Relaxed structures: Cu3TaSe3S

Biaxial strain was applied to Cu3TaSe3S in the (11-20) plane. Positive strain is tensile. Indices refer to the conventional cell of the ordered crystal (R3m). On the cubic axes of the simpler crystal in which Se and S aren't told apart, (11-20) is of the type {110}. The atoms and the rest of the lattice relaxed, so that the only stress is the imposed one.

Cu3TaSe3S (R3m), relaxed in PBEsol (VASP):
{"group": "R3m", "cell": {"a": 7.793, "c": 9.801}, "sites": [["Cu", "9b", 0.1695, 0.339, 0.8361], ["S", "3a", 0, 0, 0.235], ["Se", "9b", 0.0092, 0.5046, 0.2525], ["Ta", "3a", 0, 0, 0.9993]]}

Cu3TaSe3S (R3m), +0.5% biaxial strain in the (11-20) plane, relaxed in PBEsol (VASP):
{"group": "Cm", "cell": {"a": 7.973, "b": 7.769, "c": 5.588, "beta": 91.43}, "sites": [["Cu", "2a", 0.0058, 0, 0.5029], ["Cu", "4b", 0.2513, 0.2458, 0.9951], ["S", "2a", 0.2336, 0, 0.7655], ["Se", "2a", 0.2494, 0.5, 0.7388], ["Se", "4b", 0.0047, 0.2573, 0.2511], ["Ta", "2a", 0.4993, 0.5, 0.0004]]}

Cu3TaSe3S (R3m), +1% biaxial strain in the (11-20) plane, relaxed in PBEsol (VASP):
{"group": "Cm", "cell": {"a": 8.012, "b": 7.744, "c": 5.616, "beta": 91.43}, "sites": [["Cu", "2a", 0.0058, 0, 0.5027], ["Cu", "4b", 0.2513, 0.2458, 0.996], ["S", "2a", 0.2322, 0, 0.7659], ["Se", "2a", 0.2508, 0.5, 0.7393], ["Se", "4b", 0.0047, 0.2577, 0.2501], ["Ta", "2a", 0.4993, 0.5, 0]]}

Cu3TaSe3S (R3m), +1.5% biaxial strain in the (11-20) plane, relaxed in PBEsol (VASP) (doubtful):
{"group": "Cm", "cell": {"a": 8.052, "b": 7.721, "c": 5.643, "beta": 91.43}, "sites": [["Cu", "2a", 0.006, 0, 0.5026], ["Cu", "4b", 0.2513, 0.2456, 0.9968], ["S", "2a", 0.2309, 0, 0.7662], ["Se", "2a", 0.2522, 0.5, 0.7399], ["Se", "4b", 0.0046, 0.2581, 0.2491], ["Ta", "2a", 0.4992, 0.5, 0.9996]]}

Cu3TaSe3S (R3m), +1.5% biaxial strain in the (11-20) plane, other dimensions held, relaxed in PBEsol (VASP):
{"group": "Cm", "cell": {"a": 8.052, "b": 7.793, "c": 5.643, "beta": 91.43}, "sites": [["Cu", "2a", 0.006, 0, 0.503], ["Cu", "4b", 0.2512, 0.2454, 0.9956], ["S", "2a", 0.2311, 0, 0.7671], ["Se", "2a", 0.252, 0.5, 0.741], ["Se", "4b", 0.0046, 0.256, 0.2488], ["Ta", "2a", 0.4992, 0.5, 0.0001]]}
